Relaxed structures: Bi2Sc2Se3Te3

Hydrostatic pressure was applied to Bi2Sc2Se3Te3. The atoms and the lattice relaxed at each pressure.

Bi2Sc2Se3Te3 (Cm), at 1.5 GPa, relaxed in PBE+D3(BJ):
{"group": "Cm", "cell": {"a": 14.187, "b": 3.848, "c": 9.812, "beta": 91.56}, "sites": [["Bi", "2a", 0.0257, 0, 0.7961], ["Bi", "2a", 0.2838, 0.5, 0.7972], ["Sc", "2a", 0.2084, 0, 0.2278], ["Sc", "2a", 0.4618, 0.5, 0.1783], ["Se", "2a", 0.0666, 0.5, 0.3161], ["Se", "2a", 0.1848, 0, 0.6435], ["Se", "2a", 0.3658, 0, 0.0415], ["Te", "2a", 0.1419, 0.5, 0.017], ["Te", "2a", 0.3222, 0.5, 0.3726], ["Te", "2a", 0.4392, 0, 0.6099]]}

Bi2Sc2Se3Te3 (Cm), at 3 GPa, relaxed in PBE+D3(BJ):
{"group": "Cm", "cell": {"a": 14.193, "b": 3.814, "c": 9.31, "beta": 90.15}, "sites": [["Bi", "2a", 0.022, 0, 0.1911], ["Bi", "2a", 0.2765, 0.5, 0.2305], ["Sc", "2a", 0.2098, 0, 0.7507], ["Sc", "2a", 0.4751, 0.5, 0.8384], ["Se", "2a", 0.0672, 0.5, 0.6677], ["Se", "2a", 0.1711, 0, 0.3809], ["Se", "2a", 0.3662, 0, 0.959], ["Te", "2a", 0.1446, 0.5, 0.9735], ["Te", "2a", 0.3315, 0.5, 0.6235], ["Te", "2a", 0.4361, 0, 0.3845]]}

Bi2Sc2Se3Te3 (Cm), at 6 GPa, relaxed in PBE+D3(BJ) (doubtful):
{"group": "Cm", "cell": {"a": 14.139, "b": 3.772, "c": 8.949, "beta": 90.49}, "sites": [["Bi", "2a", 0.028, 0, 0.801], ["Bi", "2a", 0.2821, 0.5, 0.7782], ["Sc", "2a", 0.2019, 0, 0.2702], ["Sc", "2a", 0.4786, 0.5, 0.1482], ["Se", "2a", 0.0604, 0.5, 0.3394], ["Se", "2a", 0.1784, 0, 0.6079], ["Se", "2a", 0.3596, 0, 0.0395], ["Te", "2a", 0.1428, 0.5, 0.0357], ["Te", "2a", 0.3349, 0.5, 0.3702], ["Te", "2a", 0.4332, 0, 0.6097]]}
